Computed properties of NbMn4Cd (F-43m)

This crystal was modelled from NbMn4In (F-43m) by replacing In by Cd.

Structure relaxed by r2SCAN in our DFT code. Relaxed separately: the hybrid HSE06 (our DFT code) and PBEsol (our DFT code).

Computing times, on virtual CPUs of a shared AMD EPYC server
Method | k-points | One run
r2SCAN (our DFT code) | 10×10×10 | 1.7 min on 1 CPU
PBEsol (our DFT code) | 10×10×10 | 51 s on 1 CPU
rSCAN (VASP) | 10×10×10 | not given
MS-B86bl (VASP) | 10×10×10 | not given
HSE06 (our DFT code) | 8×8×8 | 50 s on 16 CPUs
PBEsol+DMFT (w2dynamics) | 14×14×14 | not given
One run is the wall time to compute the 6-atom cell from scratch, at fixed geometry with those k-points, plus any analysis of its bands, orbitals and charges, which differs between methods. DMFT's k-points and times are for primitive cells, which can have fewer atoms, and one run covers its bands and all the iterations of its loop.

r2SCAN tends to overstate a metal's moments. The formation energy's elemental references include antiferromagnetic fcc Mn. HSE06 tends to make a metal's bands too wide and its moments too large, so a GGA is often nearer to measurement. The density of states is a broadened average over interpolated bands, and can be 20% or more from the value at the Fermi level itself. The spins were started parallel, and another order may lie lower.

Property | r2SCAN | HSE06 | PBEsol
Formation energy (eV/atom) | 0.131 | 0.192 | 0.035
Spin moment per atom (μB) | 2.16 | 2.19 | 0.40
Volume per atom (Å³) | 16.67 | 17.83 | 12.85
Bulk modulus (GPa) | n/a | n/a | 220
Density of states at E_F (states/eV per atom) | 0.49 | 0.37 | 1.24
Shear modulus (GPa) | n/a | n/a | 51

It has no band gap in r2SCAN, and the states at the Fermi level are mainly Mn d and Nb d. It has none in HSE06 either. The machine-learned potential MACE-MPA-0 disagrees on the bulk modulus, giving 156 GPa. Dynamical mean-field theory (PBEsol+DMFT in w2dynamics; U = 6 eV and J = 0.76 eV on Mn d; U = 3 eV and J = 0.48 eV on Nb d) describes the paramagnet at 600 K. Such results depend on U and J. The paramagnet is a bad metal, in which d electrons of Mn scatter too strongly to form quasiparticles, so it has no mass enhancement. It has unscreened d moments of up to 3.0 μB.

At 0 K, r2SCAN finds it unstable, with imaginary vibration at the zone centre (down to 69i cm⁻¹), though PBEsol finds no imaginary vibration at the zone centre. In r2SCAN it is unstable against its elements.

data_NbMn4Cd
_symmetry_space_group_name_H-M 'F-43m'
_symmetry_Int_Tables_number 216
_cell_length_a 7.369
_cell_length_b 7.369
_cell_length_c 7.369
_cell_angle_alpha 90
_cell_angle_beta 90
_cell_angle_gamma 90
loop_
_atom_site_label
_atom_site_fract_x
_atom_site_fract_y
_atom_site_fract_z
Mn1 0.1269 0.1269 0.6269
Nb1 0 0 0
Cd1 0.25 0.25 0.25